Relaxed structures: Mg2C3

In Mg2C3, one C atom in 24 (2-fold site) was replaced by Ni or Zn. All runs used one cell of 40 atoms, in which the atoms and the lattice relaxed.

Mg2C3 (Pnnm), relaxed in N12 (VASP):
{"group": "Pnnm", "cell": {"a": 5.208, "b": 6.349, "c": 3.671}, "sites": [["C", "2a", 0, 0, 0], ["C", "4g", 0.2062, 0.1182, 0], ["Mg", "4g", 0.1067, 0.2923, 0.5]]}

Ni substituting for C (2-fold site) in Mg2C3 (Pnnm), 1 in 24, relaxed in r2SCAN (our DFT code):
{"group": "C2/m", "cell": {"a": 10.681, "b": 14.862, "c": 8.367, "beta": 129.39}, "sites": [["C", "2b", 0, 0.5, 0], ["C", "4g", 0, 0.251, 0], ["C", "4h", 0, 0.127, 0.5], ["C", "4h", 0, 0.3709, 0.5], ["C", "4i", 0.1606, 0.5, 0.1321], ["C", "4i", 0.2028, 0, 0.1323], ["C", "8j", 0.0432, 0.127, 0.3828], ["C", "8j", 0.0572, 0.3709, 0.3985], ["C", "8j", 0.1593, 0.2501, 0.1111], ["Mg", "4i", 0.0568, 0.5, 0.766], ["Mg", "4i", 0.097, 0, 0.7875], ["Mg", "8j", 0.0934, 0.2511, 0.7906], ["Mg", "8j", 0.1905, 0.1246, 0.2836], ["Mg", "8j", 0.2047, 0.3708, 0.3003], ["Ni", "2a", 0, 0, 0]]}

Ni substituting for C (2-fold site) in Mg2C3 (Pnnm), 1 in 24, relaxed in PBEsol (our DFT code):
{"group": "C2/m", "cell": {"a": 10.689, "b": 14.802, "c": 8.367, "beta": 129.42}, "sites": [["C", "2b", 0, 0.5, 0], ["C", "4g", 0, 0.251, 0], ["C", "4h", 0, 0.1269, 0.5], ["C", "4h", 0, 0.3706, 0.5], ["C", "4i", 0.1612, 0.5, 0.1326], ["C", "4i", 0.2038, 0, 0.133], ["C", "8j", 0.0433, 0.127, 0.3822], ["C", "8j", 0.0581, 0.3705, 0.399], ["C", "8j", 0.1598, 0.25, 0.1111], ["Mg", "4i", 0.0562, 0.5, 0.7649], ["Mg", "4i", 0.0973, 0, 0.7887], ["Mg", "8j", 0.0935, 0.2511, 0.7909], ["Mg", "8j", 0.19, 0.1242, 0.283], ["Mg", "8j", 0.2053, 0.3706, 0.3012], ["Ni", "2a", 0, 0, 0]]}

Ni substituting for C (2-fold site) in Mg2C3 (Pnnm), 1 in 24, relaxed in N12 (VASP):
{"group": "C2/m", "cell": {"a": 10.555, "b": 14.645, "c": 8.302, "beta": 129.17}, "sites": [["C", "2b", 0, 0.5, 0], ["C", "4g", 0, 0.2508, 0], ["C", "4h", 0, 0.1266, 0.5], ["C", "4h", 0, 0.3697, 0.5], ["C", "4i", 0.16, 0.5, 0.1369], ["C", "4i", 0.2064, 0, 0.1332], ["C", "8j", 0.0414, 0.1269, 0.3809], ["C", "8j", 0.0585, 0.3699, 0.4001], ["C", "8j", 0.1592, 0.25, 0.1112], ["Mg", "4i", 0.0531, 0.5, 0.761], ["Mg", "4i", 0.1001, 0, 0.7916], ["Mg", "8j", 0.095, 0.251, 0.7924], ["Mg", "8j", 0.1888, 0.1234, 0.283], ["Mg", "8j", 0.2062, 0.3699, 0.3041], ["Ni", "2a", 0, 0, 0]]}

Ni substituting for C (2-fold site) in Mg2C3 (Pnnm), 1 in 24, relaxed in HSE06 (VASP):
{"group": "C2/m", "cell": {"a": 10.685, "b": 14.862, "c": 8.365, "beta": 129.48}, "sites": [["C", "2b", 0, 0.5, 0], ["C", "4g", 0, 0.2509, 0], ["C", "4h", 0, 0.127, 0.5], ["C", "4h", 0, 0.3711, 0.5], ["C", "4i", 0.1604, 0.5, 0.1307], ["C", "4i", 0.2017, 0, 0.1324], ["C", "8j", 0.0431, 0.127, 0.3832], ["C", "8j", 0.0567, 0.371, 0.3984], ["C", "8j", 0.159, 0.2501, 0.111], ["Mg", "4i", 0.0576, 0.5, 0.7662], ["Mg", "4i", 0.0971, 0, 0.7869], ["Mg", "8j", 0.0941, 0.2511, 0.7907], ["Mg", "8j", 0.19, 0.1254, 0.2846], ["Mg", "8j", 0.2036, 0.3712, 0.2993], ["Ni", "2a", 0, 0, 0]]}

Zn substituting for C (2-fold site) in Mg2C3 (Pnnm), 1 in 24, spin-polarized, relaxed in r2SCAN (our DFT code):
{"group": "C2/m", "cell": {"a": 10.569, "b": 14.636, "c": 8.485, "beta": 127.93}, "sites": [["C", "2b", 0, 0.5, 0], ["C", "4g", 0, 0.2504, 0], ["C", "4h", 0, 0.1215, 0.5], ["C", "4h", 0, 0.3613, 0.5], ["C", "4i", 0.1508, 0.5, 0.1632], ["C", "4i", 0.2159, 0, 0.134], ["C", "8j", 0.0386, 0.1222, 0.378], ["C", "8j", 0.0575, 0.3621, 0.3994], ["C", "8j", 0.1586, 0.2492, 0.1121], ["Mg", "4i", 0.041, 0.5, 0.7507], ["Mg", "4i", 0.1291, 0, 0.8164], ["Mg", "8j", 0.0965, 0.2471, 0.8003], ["Mg", "8j", 0.2047, 0.1198, 0.29], ["Mg", "8j", 0.2091, 0.3666, 0.3104], ["Zn", "2a", 0, 0, 0]]}

Zn substituting for C (2-fold site) in Mg2C3 (Pnnm), 1 in 24, spin-polarized, relaxed in PBEsol (our DFT code):
{"group": "C2/m", "cell": {"a": 10.57, "b": 14.556, "c": 8.49, "beta": 127.91}, "sites": [["C", "2b", 0, 0.5, 0], ["C", "4g", 0, 0.2502, 0], ["C", "4h", 0, 0.1216, 0.5], ["C", "4h", 0, 0.3612, 0.5], ["C", "4i", 0.1515, 0.5, 0.163], ["C", "4i", 0.2161, 0, 0.1341], ["C", "8j", 0.0385, 0.1222, 0.3773], ["C", "8j", 0.0579, 0.362, 0.3993], ["C", "8j", 0.159, 0.249, 0.1123], ["Mg", "4i", 0.0414, 0.5, 0.7513], ["Mg", "4i", 0.1279, 0, 0.8159], ["Mg", "8j", 0.0963, 0.2471, 0.8003], ["Mg", "8j", 0.2045, 0.1193, 0.291], ["Mg", "8j", 0.2107, 0.3663, 0.3122], ["Zn", "2a", 0, 0, 0]]}

Zn substituting for C (2-fold site) in Mg2C3 (Pnnm), 1 in 24, spin-polarized, relaxed in N12 (VASP):
{"group": "C2/m", "cell": {"a": 10.423, "b": 14.352, "c": 8.459, "beta": 127.63}, "sites": [["C", "2b", 0, 0.5, 0], ["C", "4g", 0, 0.2504, 0], ["C", "4h", 0, 0.1198, 0.5], ["C", "4h", 0, 0.3579, 0.5], ["C", "4i", 0.1468, 0.5, 0.1685], ["C", "4i", 0.2208, 0, 0.1366], ["C", "8j", 0.0359, 0.1206, 0.376], ["C", "8j", 0.0598, 0.359, 0.4026], ["C", "8j", 0.1584, 0.2493, 0.1119], ["Mg", "4i", 0.0338, 0.5, 0.7409], ["Mg", "4i", 0.1387, 0, 0.8264], ["Mg", "8j", 0.0983, 0.2464, 0.8029], ["Mg", "8j", 0.2044, 0.1184, 0.2916], ["Mg", "8j", 0.2109, 0.3657, 0.3148], ["Zn", "2a", 0, 0, 0]]}

Zn substituting for C (2-fold site) in Mg2C3 (Pnnm), 1 in 24, spin-polarized, relaxed in HSE06 (VASP):
{"group": "C2/m", "cell": {"a": 10.539, "b": 14.565, "c": 8.53, "beta": 127.8}, "sites": [["C", "2b", 0, 0.5, 0], ["C", "4g", 0, 0.2502, 0], ["C", "4h", 0, 0.1188, 0.5], ["C", "4h", 0, 0.3582, 0.5], ["C", "4i", 0.1469, 0.5, 0.1686], ["C", "4i", 0.2185, 0, 0.1353], ["C", "8j", 0.0369, 0.1197, 0.3773], ["C", "8j", 0.0584, 0.3593, 0.4013], ["C", "8j", 0.1583, 0.2489, 0.1119], ["Mg", "4i", 0.0346, 0.5, 0.7409], ["Mg", "4i", 0.14, 0, 0.8262], ["Mg", "8j", 0.0975, 0.2461, 0.8018], ["Mg", "8j", 0.2064, 0.1193, 0.2915], ["Mg", "8j", 0.2082, 0.366, 0.3112], ["Zn", "2a", 0, 0, 0]]}
